Relaxed structures: Sn5SiGe6

Biaxial strain was applied to Sn5SiGe6 in the (11-20) plane. Positive strain is tensile. Indices refer to the conventional cell of the ordered crystal (P3m1). The atoms and the rest of the lattice relaxed, so that the only stress is the imposed one.

Sn5SiGe6 (P3m1), +1% biaxial strain in the (11-20) plane, relaxed in PBEsol (GPAW):
{"group": "Cm", "cell": {"a": 7.389, "b": 4.188, "c": 21.384, "beta": 90.0}, "sites": [["Ge", "2a", 0.33, 0, 0.6873], ["Ge", "2a", 0.3309, 0, 0.8039], ["Ge", "2a", 0.3344, 0, 0.1437], ["Ge", "2a", 0.3351, 0, 0.0265], ["Ge", "2a", 0.4985, 0.5, 0.6516], ["Ge", "2a", 0.4988, 0.5, 0.5345], ["Si", "2a", 0.0034, 0, 0.1763], ["Sn", "2a", 0.0007, 0, 0.8488], ["Sn", "2a", 0.0024, 0, 0.2981], ["Sn", "2a", 0.0042, 0, 0.9817], ["Sn", "2a", 0.3295, 0, 0.4898], ["Sn", "2a", 0.3321, 0, 0.3579]]}

Sn5SiGe6 (P3m1), +2% biaxial strain in the (11-20) plane, relaxed in PBEsol (GPAW):
{"group": "Cm", "cell": {"a": 7.462, "b": 4.168, "c": 21.596, "beta": 90.0}, "sites": [["Ge", "2a", 0.3296, 0, 0.6875], ["Ge", "2a", 0.3301, 0, 0.8037], ["Ge", "2a", 0.3341, 0, 0.1435], ["Ge", "2a", 0.3342, 0, 0.0266], ["Ge", "2a", 0.499, 0.5, 0.6514], ["Ge", "2a", 0.4999, 0.5, 0.5346], ["Si", "2a", 0.0037, 0, 0.1765], ["Sn", "2a", 0.0014, 0, 0.8488], ["Sn", "2a", 0.0031, 0, 0.2981], ["Sn", "2a", 0.0048, 0, 0.9815], ["Sn", "2a", 0.3291, 0, 0.4898], ["Sn", "2a", 0.3308, 0, 0.358]]}

Sn5SiGe6 (P3m1), +3% biaxial strain in the (11-20) plane, relaxed in PBEsol (GPAW):
{"group": "Cm", "cell": {"a": 7.535, "b": 4.147, "c": 21.808, "beta": 90.0}, "sites": [["Ge", "2a", 0, 0, 0.6514], ["Ge", "2a", 0.0012, 0, 0.535], ["Ge", "2a", 0.3296, 0, 0.6876], ["Ge", "2a", 0.3297, 0, 0.8035], ["Ge", "2a", 0.333, 0, 0.0268], ["Ge", "2a", 0.3334, 0, 0.1432], ["Si", "2a", 0.0035, 0, 0.1766], ["Sn", "2a", 0.0024, 0, 0.8487], ["Sn", "2a", 0.0036, 0, 0.2979], ["Sn", "2a", 0.0053, 0, 0.9814], ["Sn", "2a", 0.3288, 0, 0.4899], ["Sn", "2a", 0.3294, 0, 0.3581]]}

Sn5SiGe6 (P3m1), +3% biaxial strain in the (11-20) plane, other dimensions held, relaxed in PBEsol (GPAW):
{"group": "Cm", "cell": {"a": 7.535, "b": 4.224, "c": 21.808, "beta": 90.0}, "sites": [["Ge", "2a", 0.3297, 0, 0.6876], ["Ge", "2a", 0.3305, 0, 0.8038], ["Ge", "2a", 0.3346, 0, 0.1434], ["Ge", "2a", 0.3346, 0, 0.0264], ["Ge", "2a", 0.4987, 0.5, 0.6513], ["Ge", "2a", 0.4994, 0.5, 0.5344], ["Si", "2a", 0.0037, 0, 0.1769], ["Sn", "2a", 0.0013, 0, 0.8486], ["Sn", "2a", 0.0028, 0, 0.2985], ["Sn", "2a", 0.0047, 0, 0.9817], ["Sn", "2a", 0.329, 0, 0.4898], ["Sn", "2a", 0.3311, 0, 0.3576]]}
